Relaxed structures: Ge3N4

In Ge3N4, every N atom was replaced by P, As or Sb. Each began in the structure of Ge3N4, and the atoms and the lattice relaxed within its symmetry.

Ge3P4 (Fd-3m), relaxed in PBE:
{"group": "Fd-3m", "origin": 2, "cell": {"a": 10.356}, "sites": [["Ge", "8a", 0.125, 0.125, 0.125], ["Ge", "16d", 0, 0, 0.5], ["P", "32e", 0.0091, 0.0091, 0.7409]]}

Ge3As4 (Fd-3m), unstable to distortion according to a learned potential, relaxed in PBE:
{"group": "Fd-3m", "origin": 2, "cell": {"a": 10.894}, "sites": [["As", "32e", 0.0085, 0.0085, 0.7415], ["Ge", "8a", 0.125, 0.125, 0.125], ["Ge", "16d", 0, 0, 0.5]]}
